Relaxed structures: LiAlO2

Superlattices of LiAlO2 and NaAlO2 were built with (0001) interfaces. Each has n planes of Li and then n of Na, and n was varied. Each stands free: its atoms and lattice relaxed, so the two kinds of layer share one in-plane lattice. The two pure crystals are given unstrained, in the same structure.

LiAlO2 (R-3m), relaxed in r2SCAN (VASP):
{"group": "R-3m", "cell": {"a": 2.795, "c": 14.131}, "sites": [["Al", "3b", 0, 0, 0.5], ["Li", "3a", 0, 0, 0], ["O", "6c", 0, 0, 0.2386]]}

LiAlO2 (R-3m), relaxed in r2SCAN+D4 (VASP):
{"group": "R-3m", "cell": {"a": 2.788, "c": 14.07}, "sites": [["Al", "3b", 0, 0, 0.5], ["Li", "3a", 0, 0, 0], ["O", "6c", 0, 0, 0.2388]]}

NaLiAl2O4 (R-3m), 1 + 1 superlattice, relaxed in PBEsol (VASP):
{"group": "R-3m", "cell": {"a": 2.839, "c": 30.122}, "sites": [["Al", "6c", 0, 0, 0.2449], ["Li", "3b", 0, 0, 0.5], ["Na", "3a", 0, 0, 0], ["O", "6c", 0, 0, 0.1221], ["O", "6c", 0, 0, 0.3881]]}

NaLiAl2O4 (R-3m), 1 + 1 superlattice, relaxed in LDA (Quantum ESPRESSO):
{"group": "R-3m", "cell": {"a": 2.814, "c": 29.687}, "sites": [["Al", "6c", 0, 0, 0.2448], ["Li", "3b", 0, 0, 0.5], ["Na", "3a", 0, 0, 0], ["O", "6c", 0, 0, 0.1225], ["O", "6c", 0, 0, 0.388]]}

NaLiAl2O4 (R-3m), 1 + 1 superlattice, relaxed in r2SCAN+D4 (VASP):
{"group": "R-3m", "cell": {"a": 2.823, "c": 29.842}, "sites": [["Al", "6c", 0, 0, 0.245], ["Li", "3b", 0, 0, 0.5], ["Na", "3a", 0, 0, 0], ["O", "6c", 0, 0, 0.1221], ["O", "6c", 0, 0, 0.388]]}

NaLiAl2O4 (R-3m), 2 + 2 superlattice, relaxed in r2SCAN (VASP):
{"group": "R-3m", "cell": {"a": 2.829, "c": 59.935}, "sites": [["Al", "3a", 0, 0, 0], ["Al", "3b", 0, 0, 0.5], ["Al", "6c", 0, 0, 0.2549], ["Li", "6c", 0, 0, 0.3725], ["Na", "6c", 0, 0, 0.1225], ["O", "6c", 0, 0, 0.0616], ["O", "6c", 0, 0, 0.1835], ["O", "6c", 0, 0, 0.3165], ["O", "6c", 0, 0, 0.4285]]}

NaLiAl2O4 (R-3m), 2 + 2 superlattice, relaxed in PBEsol (VASP):
{"group": "R-3m", "cell": {"a": 2.839, "c": 60.247}, "sites": [["Al", "3a", 0, 0, 0], ["Al", "3b", 0, 0, 0.5], ["Al", "6c", 0, 0, 0.2551], ["Li", "6c", 0, 0, 0.3725], ["Na", "6c", 0, 0, 0.1225], ["O", "6c", 0, 0, 0.0614], ["O", "6c", 0, 0, 0.1835], ["O", "6c", 0, 0, 0.3165], ["O", "6c", 0, 0, 0.4284]]}

NaAlO2 (R-3m), relaxed in r2SCAN+D4 (VASP):
{"group": "R-3m", "cell": {"a": 2.857, "c": 15.762}, "sites": [["Al", "3b", 0, 0, 0.5], ["Na", "3a", 0, 0, 0], ["O", "6c", 0, 0, 0.2301]]}
